Relaxed structures: IrNiCu2

In IrNiCu2, every Ir atom was replaced by Al, Rh or Ag. Each began in the structure of IrNiCu2, and the atoms and the lattice relaxed within its symmetry.

IrNiCu2 (Pmm2), relaxed in r2SCAN (our DFT code):
{"group": "Pmm2", "cell": {"a": 2.579, "b": 3.613, "c": 5.172}, "sites": [["Cu", "1a", 0, 0, 0.9957], ["Cu", "1d", 0.5, 0.5, 0.7609], ["Ir", "1a", 0, 0, 0.4897], ["Ni", "1d", 0.5, 0.5, 0.2537]]}

IrNiCu2 (Pmm2), relaxed in PBEsol (our DFT code):
{"group": "Pmm2", "cell": {"a": 2.567, "b": 3.604, "c": 5.152}, "sites": [["Cu", "1a", 0, 0, 0.9962], ["Cu", "1d", 0.5, 0.5, 0.7603], ["Ir", "1a", 0, 0, 0.4904], ["Ni", "1d", 0.5, 0.5, 0.2531]]}

IrNiCu2 (Pmm2), relaxed in LDA (VASP):
{"group": "Pmm2", "cell": {"a": 2.554, "b": 3.566, "c": 5.117}, "sites": [["Cu", "1a", 0, 0, 0.9962], ["Cu", "1d", 0.5, 0.5, 0.762], ["Ir", "1a", 0, 0, 0.4905], ["Ni", "1d", 0.5, 0.5, 0.2513]]}

IrNiCu2 (Pmm2), relaxed in optPBE-vdW (VASP):
{"group": "Pmm2", "cell": {"a": 2.615, "b": 3.686, "c": 5.25}, "sites": [["Cu", "1a", 0, 0, 0.9955], ["Cu", "1d", 0.5, 0.5, 0.7601], ["Ir", "1a", 0, 0, 0.4891], ["Ni", "1d", 0.5, 0.5, 0.2553]]}

IrNiCu2 (Pmm2), relaxed in r2SCAN+rVV10 (VASP):
{"group": "Pmm2", "cell": {"a": 2.578, "b": 3.602, "c": 5.167}, "sites": [["Cu", "1a", 0, 0, 0.9959], ["Cu", "1d", 0.5, 0.5, 0.7615], ["Ir", "1a", 0, 0, 0.49], ["Ni", "1d", 0.5, 0.5, 0.2526]]}

IrNiCu2 (Pmm2), relaxed in BLYP (SIESTA):
{"group": "Pmm2", "cell": {"a": 2.639, "b": 3.732, "c": 5.315}, "sites": [["Cu", "1a", 0, 0, 0.9939], ["Cu", "1d", 0.5, 0.5, 0.7625], ["Ir", "1a", 0, 0, 0.4865], ["Ni", "1d", 0.5, 0.5, 0.2571]]}

AlNiCu2 (Pmm2), relaxed in PBEsol (our DFT code) (doubtful: two programs disagree under PBEsol):
{"group": "Pmm2", "cell": {"a": 2.689, "b": 3.317, "c": 5.21}, "sites": [["Al", "1a", 0, 0, 0.4884], ["Cu", "1a", 0, 0, 0.9993], ["Cu", "1d", 0.5, 0.5, 0.7584], ["Ni", "1d", 0.5, 0.5, 0.2538]]}

AlNiCu2 (Pmm2), relaxed in LDA (VASP):
{"group": "Pmm2", "cell": {"a": 2.671, "b": 3.271, "c": 5.169}, "sites": [["Al", "1a", 0, 0, 0.4883], ["Cu", "1a", 0, 0, 0.9993], ["Cu", "1d", 0.5, 0.5, 0.759], ["Ni", "1d", 0.5, 0.5, 0.2534]]}

AlNiCu2 (Pmm2), relaxed in optPBE-vdW (VASP):
{"group": "Pmm2", "cell": {"a": 2.746, "b": 3.344, "c": 5.353}, "sites": [["Al", "1a", 0, 0, 0.4865], ["Cu", "1a", 0, 0, 0.9998], ["Cu", "1d", 0.5, 0.5, 0.7563], ["Ni", "1d", 0.5, 0.5, 0.2574]]}

AlNiCu2 (Pmm2), relaxed in r2SCAN+rVV10 (VASP):
{"group": "Pmm2", "cell": {"a": 2.705, "b": 3.247, "c": 5.289}, "sites": [["Al", "1a", 0, 0, 0.4882], ["Cu", "1a", 0, 0, 0], ["Cu", "1d", 0.5, 0.5, 0.7578], ["Ni", "1d", 0.5, 0.5, 0.254]]}

AlNiCu2 (Pmm2), relaxed in BLYP (SIESTA):
{"group": "Pmm2", "cell": {"a": 2.789, "b": 3.316, "c": 5.475}, "sites": [["Al", "1a", 0, 0, 0.4849], ["Cu", "1a", 0, 0, 0.9988], ["Cu", "1d", 0.5, 0.5, 0.7576], ["Ni", "1d", 0.5, 0.5, 0.2587]]}

RhNiCu2 (Pmm2), spin-polarized, relaxed in PBEsol (our DFT code):
{"group": "Pmm2", "cell": {"a": 2.577, "b": 3.551, "c": 5.141}, "sites": [["Cu", "1a", 0, 0, 0.9979], ["Cu", "1d", 0.5, 0.5, 0.7604], ["Ni", "1d", 0.5, 0.5, 0.2504], ["Rh", "1a", 0, 0, 0.4913]]}

RhNiCu2 (Pmm2), spin-polarized, relaxed in LDA (VASP) (doubtful):
{"group": "Pmm2", "cell": {"a": 2.546, "b": 3.515, "c": 5.101}, "sites": [["Cu", "1a", 0, 0, 0.9977], ["Cu", "1d", 0.5, 0.5, 0.7613], ["Ni", "1d", 0.5, 0.5, 0.2496], ["Rh", "1a", 0, 0, 0.4913]]}

RhNiCu2 (Pmm2), spin-polarized, relaxed in optPBE-vdW (VASP):
{"group": "Pmm2", "cell": {"a": 2.633, "b": 3.626, "c": 5.244}, "sites": [["Cu", "1a", 0, 0, 0.9977], ["Cu", "1d", 0.5, 0.5, 0.76], ["Ni", "1d", 0.5, 0.5, 0.252], ["Rh", "1a", 0, 0, 0.4903]]}

RhNiCu2 (Pmm2), spin-polarized, relaxed in r2SCAN+rVV10 (VASP):
{"group": "Pmm2", "cell": {"a": 2.595, "b": 3.545, "c": 5.169}, "sites": [["Cu", "1a", 0, 0, 0.9974], ["Cu", "1d", 0.5, 0.5, 0.7619], ["Ni", "1d", 0.5, 0.5, 0.2504], ["Rh", "1a", 0, 0, 0.4902]]}

RhNiCu2 (Pmm2), spin-polarized, relaxed in BLYP (SIESTA):
{"group": "Pmm2", "cell": {"a": 2.663, "b": 3.658, "c": 5.337}, "sites": [["Cu", "1a", 0, 0, 0.9965], ["Cu", "1d", 0.5, 0.5, 0.7635], ["Ni", "1d", 0.5, 0.5, 0.2527], ["Rh", "1a", 0, 0, 0.4874]]}

AgNiCu2 (Pmm2), relaxed in r2SCAN (our DFT code):
{"group": "Pmm2", "cell": {"a": 2.717, "b": 3.352, "c": 5.549}, "sites": [["Ag", "1a", 0, 0, 0.4972], ["Cu", "1a", 0, 0, 0.0047], ["Cu", "1d", 0.5, 0.5, 0.7765], ["Ni", "1d", 0.5, 0.5, 0.2217]]}

AgNiCu2 (Pmm2), relaxed in PBEsol (our DFT code):
{"group": "Pmm2", "cell": {"a": 2.672, "b": 3.435, "c": 5.415}, "sites": [["Ag", "1a", 0, 0, 0.4977], ["Cu", "1a", 0, 0, 0.0041], ["Cu", "1d", 0.5, 0.5, 0.7728], ["Ni", "1d", 0.5, 0.5, 0.2254]]}

AgNiCu2 (Pmm2), relaxed in LDA (VASP):
{"group": "Pmm2", "cell": {"a": 2.645, "b": 3.392, "c": 5.356}, "sites": [["Ag", "1a", 0, 0, 0.4976], ["Cu", "1a", 0, 0, 0.004], ["Cu", "1d", 0.5, 0.5, 0.7728], ["Ni", "1d", 0.5, 0.5, 0.2256]]}

AgNiCu2 (Pmm2), relaxed in optPBE-vdW (VASP):
{"group": "Pmm2", "cell": {"a": 2.752, "b": 3.461, "c": 5.597}, "sites": [["Ag", "1a", 0, 0, 0.4969], ["Cu", "1a", 0, 0, 0.0052], ["Cu", "1d", 0.5, 0.5, 0.7749], ["Ni", "1d", 0.5, 0.5, 0.2231]]}

AgNiCu2 (Pmm2), relaxed in r2SCAN+rVV10 (VASP):
{"group": "Pmm2", "cell": {"a": 2.719, "b": 3.328, "c": 5.537}, "sites": [["Ag", "1a", 0, 0, 0.4974], ["Cu", "1a", 0, 0, 0.0044], ["Cu", "1d", 0.5, 0.5, 0.7759], ["Ni", "1d", 0.5, 0.5, 0.2223]]}

AlNiCu2 (Pmm2), held on the lattice of IrNiCu2, relaxed in r2SCAN (our DFT code):
{"group": "Pmm2", "cell": {"a": 2.579, "b": 3.613, "c": 5.172}, "sites": [["Al", "1a", 0, 0, 0.4858], ["Cu", "1a", 0, 0, 0.9981], ["Cu", "1d", 0.5, 0.5, 0.7588], ["Ni", "1d", 0.5, 0.5, 0.2573]]}

AlNiCu2 (Pmm2), held on the lattice of IrNiCu2, relaxed in PBEsol (our DFT code):
{"group": "Pmm2", "cell": {"a": 2.567, "b": 3.604, "c": 5.152}, "sites": [["Al", "1a", 0, 0, 0.4862], ["Cu", "1a", 0, 0, 0.9981], ["Cu", "1d", 0.5, 0.5, 0.7594], ["Ni", "1d", 0.5, 0.5, 0.2563]]}

AlNiCu2 (Pmm2), held on the lattice of IrNiCu2, relaxed in LDA (VASP):
{"group": "Pmm2", "cell": {"a": 2.554, "b": 3.566, "c": 5.117}, "sites": [["Al", "1a", 0, 0, 0.4858], ["Cu", "1a", 0, 0, 0.998], ["Cu", "1d", 0.5, 0.5, 0.7602], ["Ni", "1d", 0.5, 0.5, 0.256]]}

AlNiCu2 (Pmm2), held on the lattice of IrNiCu2, relaxed in optPBE-vdW (VASP):
{"group": "Pmm2", "cell": {"a": 2.615, "b": 3.686, "c": 5.25}, "sites": [["Al", "1a", 0, 0, 0.4838], ["Cu", "1a", 0, 0, 0.9974], ["Cu", "1d", 0.5, 0.5, 0.7584], ["Ni", "1d", 0.5, 0.5, 0.2604]]}

AlNiCu2 (Pmm2), held on the lattice of IrNiCu2, relaxed in r2SCAN+rVV10 (VASP):
{"group": "Pmm2", "cell": {"a": 2.578, "b": 3.602, "c": 5.168}, "sites": [["Al", "1a", 0, 0, 0.486], ["Cu", "1a", 0, 0, 0.9981], ["Cu", "1d", 0.5, 0.5, 0.7587], ["Ni", "1d", 0.5, 0.5, 0.2572]]}

AlNiCu2 (Pmm2), held on the lattice of IrNiCu2, relaxed in BLYP (SIESTA):
{"group": "Pmm2", "cell": {"a": 2.638, "b": 3.733, "c": 5.316}, "sites": [["Al", "1a", 0, 0, 0.4813], ["Cu", "1a", 0, 0, 0.9962], ["Cu", "1d", 0.5, 0.5, 0.7608], ["Ni", "1d", 0.5, 0.5, 0.2616]]}
